Relaxed structures: Au2PbP2

In Au2PbP2, one Au atom in 12 (2-fold site) was replaced by Mg or Cd. All runs used one cell of 30 atoms, in which the atoms and the lattice relaxed.

Au2PbP2 (Cmcm), relaxed in r2SCAN (VASP):
{"group": "Cmcm", "cell": {"a": 3.278, "b": 11.452, "c": 11.248}, "sites": [["Au", "4a", 0, 0, 0], ["Au", "4c", 0, 0.2227, 0.25], ["P", "8f", 0, 0.2014, 0.0433], ["Pb", "4c", 0, 0.4751, 0.25]]}

Mg substituting for Au (2-fold site) in Au2PbP2 (Cmcm), 1 in 12, relaxed in r2SCAN (VASP):
{"group": "C2/m", "cell": {"a": 11.578, "b": 9.794, "c": 11.241, "beta": 90.24}, "sites": [["Au", "2a", 0, 0, 0], ["Au", "4g", 0, 0.3395, 0], ["Au", "4h", 0, 0.3099, 0.5], ["Au", "4i", 0.2271, 0, 0.7496], ["Au", "8j", 0.2216, 0.3322, 0.7512], ["Mg", "2c", 0, 0, 0.5], ["P", "4i", 0.2001, 0, 0.9557], ["P", "4i", 0.2146, 0, 0.5422], ["P", "8j", 0.1974, 0.3288, 0.5443], ["P", "8j", 0.2011, 0.3344, 0.958], ["Pb", "4i", 0.023, 0.5, 0.258], ["Pb", "8j", 0.0271, 0.1661, 0.2406]]}

Mg substituting for Au (2-fold site) in Au2PbP2 (Cmcm), 1 in 12, relaxed in PBEsol (VASP):
{"group": "C2/m", "cell": {"a": 11.494, "b": 9.666, "c": 11.217, "beta": 90.18}, "sites": [["Au", "2a", 0, 0, 0], ["Au", "4g", 0, 0.3415, 0], ["Au", "4h", 0, 0.3119, 0.5], ["Au", "4i", 0.2266, 0, 0.7494], ["Au", "8j", 0.2224, 0.3325, 0.7515], ["Mg", "2c", 0, 0, 0.5], ["P", "4i", 0.1995, 0, 0.9546], ["P", "4i", 0.2144, 0, 0.5429], ["P", "8j", 0.1971, 0.3285, 0.5457], ["P", "8j", 0.2007, 0.3346, 0.9574], ["Pb", "4i", 0.0222, 0.5, 0.2593], ["Pb", "8j", 0.025, 0.1674, 0.2378]]}

Cd substituting for Au (2-fold site) in Au2PbP2 (Cmcm), 1 in 12, relaxed in r2SCAN (VASP):
{"group": "C2/m", "cell": {"a": 11.548, "b": 9.819, "c": 11.269, "beta": 90.12}, "sites": [["Au", "2a", 0, 0, 0], ["Au", "4g", 0, 0.3393, 0], ["Au", "4h", 0, 0.3151, 0.5], ["Au", "4i", 0.2274, 0, 0.2488], ["Au", "8j", 0.2226, 0.3329, 0.249], ["Cd", "2c", 0, 0, 0.5], ["P", "4i", 0.2006, 0, 0.0433], ["P", "4i", 0.2153, 0, 0.4554], ["P", "8j", 0.1979, 0.3294, 0.4552], ["P", "8j", 0.2013, 0.3341, 0.0426], ["Pb", "4i", 0.0219, 0.5, 0.745], ["Pb", "8j", 0.0257, 0.1668, 0.7603]]}

Cd substituting for Au (2-fold site) in Au2PbP2 (Cmcm), 1 in 12, relaxed in PBEsol (VASP):
{"group": "C2/m", "cell": {"a": 11.456, "b": 9.686, "c": 11.24, "beta": 90.19}, "sites": [["Au", "2a", 0, 0, 0], ["Au", "4g", 0, 0.3408, 0], ["Au", "4h", 0, 0.3179, 0.5], ["Au", "4i", 0.2265, 0, 0.249], ["Au", "8j", 0.2234, 0.3333, 0.2489], ["Cd", "2c", 0, 0, 0.5], ["P", "4i", 0.2002, 0, 0.0442], ["P", "4i", 0.2136, 0, 0.4547], ["P", "8j", 0.198, 0.3295, 0.4541], ["P", "8j", 0.2009, 0.3341, 0.0433], ["Pb", "4i", 0.0213, 0.5, 0.7433], ["Pb", "8j", 0.0235, 0.1676, 0.7613]]}
